Relaxed structures: RbMgCrF6

In RbMgCrF6, one Cr atom in 6 was replaced by Mn or Ni. All runs used one cell of 54 atoms, in which the atoms and the lattice relaxed.

RbMgCrF6 (P312), spin-polarized, relaxed in r2SCAN:
{"group": "P312", "cell": {"a": 5.219, "c": 6.111}, "sites": [["Cr", "1d", "1/3", "2/3", 0.5], ["F", "6l", 0.0111, 0.381, 0.674], ["Mg", "1f", "2/3", "1/3", 0.5], ["Rb", "1a", 0, 0, 0]]}

RbMgCrF6 (P312), spin-polarized, relaxed in r2SCAN+rVV10:
{"group": "P312", "cell": {"a": 5.196, "c": 6.051}, "sites": [["Cr", "1d", "1/3", "2/3", 0.5], ["F", "6l", 0.0106, 0.3801, 0.6758], ["Mg", "1f", "2/3", "1/3", 0.5], ["Rb", "1a", 0, 0, 0]]}

Mn substituting for Cr in RbMgCrF6 (P312), 1 in 6, spin-polarized, relaxed in r2SCAN:
{"group": "C2", "cell": {"a": 15.645, "b": 9.072, "c": 13.292, "beta": 113.24}, "sites": [["Cr", "2b", 0, 0.9167, 0.5], ["Cr", "4c", 0.1666, 0.9175, 0.9992], ["Cr", "4c", 0.1667, 0.4161, 0.5005], ["F", "4c", 0.0073, 0.5837, 0.9086], ["F", "4c", 0.0129, 0.0774, 0.4133], ["F", "4c", 0.0311, 0.7738, 0.4137], ["F", "4c", 0.0323, 0.2733, 0.9059], ["F", "4c", 0.0361, 0.3983, 0.4137], ["F", "4c", 0.0364, 0.8991, 0.9124], ["F", "4c", 0.1257, 0.3973, 0.0819], ["F", "4c", 0.1306, 0.8981, 0.5879], ["F", "4c", 0.1363, 0.2726, 0.587], ["F", "4c", 0.1366, 0.7766, 0.087], ["F", "4c", 0.1525, 0.0803, 0.0834], ["F", "4c", 0.1551, 0.5766, 0.5884], ["F", "4c", 0.179, 0.5776, 0.4141], ["F", "4c", 0.1809, 0.0754, 0.9109], ["F", "4c", 0.1969, 0.2747, 0.4122], ["F", "4c", 0.1991, 0.7737, 0.9144], ["F", "4c", 0.2027, 0.8965, 0.4133], ["F", "4c", 0.203, 0.4004, 0.912], ["Mg", "2a", 0, 0.7501, 0], ["Mg", "2b", 0, 0.2491, 0.5], ["Mg", "4c", 0.166, 0.2479, 0.9941], ["Mg", "4c", 0.167, 0.7492, 0.5014], ["Mn", "2a", 0, 0.4127, 0], ["Rb", "4c", 0.0814, 0.5844, 0.7506], ["Rb", "4c", 0.0845, 0.0805, 0.2505], ["Rb", "4c", 0.247, 0.5839, 0.2505]]}

Mn substituting for Cr in RbMgCrF6 (P312), 1 in 6, spin-polarized, relaxed in PBEsol:
{"group": "C2", "cell": {"a": 15.678, "b": 9.091, "c": 13.219, "beta": 113.41}, "sites": [["Cr", "2a", 0, 0.7505, 0], ["Cr", "4c", 0.1667, 0.7509, 0.4992], ["Cr", "4c", 0.1667, 0.2499, 0.0005], ["F", "4c", 0.0066, 0.4168, 0.4075], ["F", "4c", 0.0126, 0.9103, 0.9127], ["F", "4c", 0.0304, 0.6082, 0.913], ["F", "4c", 0.0321, 0.1076, 0.4049], ["F", "4c", 0.0365, 0.2324, 0.9131], ["F", "4c", 0.0367, 0.733, 0.4118], ["F", "4c", 0.1254, 0.2304, 0.5829], ["F", "4c", 0.1303, 0.7322, 0.0884], ["F", "4c", 0.1369, 0.1072, 0.0877], ["F", "4c", 0.1372, 0.6107, 0.5877], ["F", "4c", 0.1528, 0.9128, 0.584], ["F", "4c", 0.1554, 0.4096, 0.089], ["F", "4c", 0.1787, 0.4104, 0.9134], ["F", "4c", 0.1807, 0.9078, 0.4102], ["F", "4c", 0.1964, 0.109, 0.9116], ["F", "4c", 0.1985, 0.6076, 0.4138], ["F", "4c", 0.203, 0.7306, 0.9125], ["F", "4c", 0.2033, 0.2341, 0.4114], ["Mg", "2a", 0, 0.083, 0], ["Mg", "2b", 0, 0.5837, 0.5], ["Mg", "4c", 0.1662, 0.0811, 0.4941], ["Mg", "4c", 0.1669, 0.583, 0.0013], ["Mn", "2b", 0, 0.246, 0.5], ["Rb", "4c", 0.0813, 0.4178, 0.2507], ["Rb", "4c", 0.0843, 0.9144, 0.7505], ["Rb", "4c", 0.2472, 0.418, 0.7508]]}

Mn substituting for Cr in RbMgCrF6 (P312), 1 in 6, spin-polarized, relaxed in r2SCAN+rVV10:
{"group": "C2", "cell": {"a": 15.577, "b": 9.034, "c": 13.17, "beta": 113.37}, "sites": [["Cr", "2a", 0, 0.7504, 0], ["Cr", "4c", 0.1666, 0.7513, 0.4991], ["Cr", "4c", 0.1667, 0.2496, 0.0006], ["F", "4c", 0.0069, 0.4175, 0.4075], ["F", "4c", 0.013, 0.9111, 0.9125], ["F", "4c", 0.0309, 0.6069, 0.913], ["F", "4c", 0.0318, 0.1069, 0.4048], ["F", "4c", 0.0356, 0.2323, 0.913], ["F", "4c", 0.0358, 0.7329, 0.4114], ["F", "4c", 0.1263, 0.2312, 0.5826], ["F", "4c", 0.1311, 0.7319, 0.089], ["F", "4c", 0.1366, 0.1056, 0.088], ["F", "4c", 0.1369, 0.61, 0.5879], ["F", "4c", 0.1523, 0.9144, 0.584], ["F", "4c", 0.1555, 0.4103, 0.0897], ["F", "4c", 0.179, 0.4114, 0.9135], ["F", "4c", 0.1808, 0.9094, 0.4098], ["F", "4c", 0.1965, 0.108, 0.9111], ["F", "4c", 0.1989, 0.607, 0.4135], ["F", "4c", 0.2022, 0.73, 0.9124], ["F", "4c", 0.2026, 0.2346, 0.4111], ["Mg", "2a", 0, 0.0826, 0], ["Mg", "2b", 0, 0.5839, 0.5], ["Mg", "4c", 0.166, 0.0817, 0.4939], ["Mg", "4c", 0.167, 0.5827, 0.0017], ["Mn", "2b", 0, 0.2464, 0.5], ["Rb", "4c", 0.0814, 0.4181, 0.2505], ["Rb", "4c", 0.0847, 0.9139, 0.7505], ["Rb", "4c", 0.2465, 0.4172, 0.7504]]}

Ni substituting for Cr in RbMgCrF6 (P312), 1 in 6, spin-polarized, relaxed in r2SCAN (doubtful: the run may have ended in a false, metastable or unconverged electronic or spin state):
{"group": "R32", "cell": {"a": 9.034, "c": 36.665}, "sites": [["Cr", "3a", 0, 0, 0], ["Cr", "6c", 0, 0, 0.1667], ["Cr", "6c", 0, 0, 0.3327], ["F", "18f", 0.0787, 0.8731, 0.5303], ["F", "18f", 0.0807, 0.8817, 0.1957], ["F", "18f", 0.0827, 0.8811, 0.3618], ["F", "18f", 0.0832, 0.8805, 0.696], ["F", "18f", 0.0838, 0.8814, 0.0288], ["F", "18f", 0.084, 0.8827, 0.8619], ["Mg", "9d", 0, 0.6672, 0], ["Mg", "9e", 0, 0.671, 0.5], ["Ni", "3b", 0, 0, 0.5], ["Rb", "18f", 0.0003, 0.3266, 0.4177]]}

Ni substituting for Cr in RbMgCrF6 (P312), 1 in 6, spin-polarized, relaxed in PBEsol:
{"group": "R32", "cell": {"a": 9.057, "c": 36.428}, "sites": [["Cr", "3b", 0, 0, 0.5], ["Cr", "6c", 0, 0, 0.1673], ["Cr", "6c", 0, 0, 0.3332], ["F", "18f", 0.0783, 0.8725, 0.0308], ["F", "18f", 0.0801, 0.8824, 0.696], ["F", "18f", 0.0824, 0.882, 0.8619], ["F", "18f", 0.0829, 0.8815, 0.1962], ["F", "18f", 0.0835, 0.8824, 0.529], ["F", "18f", 0.0841, 0.8839, 0.362], ["Mg", "9d", 0, 0.6716, 0], ["Mg", "9e", 0, 0.6672, 0.5], ["Ni", "3a", 0, 0, 0], ["Rb", "18f", 0.0001, 0.3257, 0.9181]]}

Ni substituting for Cr in RbMgCrF6 (P312), 1 in 6, spin-polarized, relaxed in r2SCAN+rVV10 (doubtful: the run may have ended in a false, metastable or unconverged electronic or spin state):
{"group": "R32", "cell": {"a": 8.996, "c": 36.294}, "sites": [["Cr", "3a", 0, 0, 0], ["Cr", "6c", 0, 0, 0.1666], ["Cr", "6c", 0, 0, 0.3327], ["F", "18f", 0.0791, 0.8733, 0.5306], ["F", "18f", 0.0811, 0.8817, 0.196], ["F", "18f", 0.0832, 0.8812, 0.362], ["F", "18f", 0.0835, 0.8804, 0.6964], ["F", "18f", 0.0844, 0.8815, 0.0291], ["F", "18f", 0.0846, 0.8827, 0.8622], ["Mg", "9d", 0, 0.6672, 0], ["Mg", "9e", 0, 0.6709, 0.5], ["Ni", "3b", 0, 0, 0.5], ["Rb", "18f", 0.0006, 0.3272, 0.4176]]}
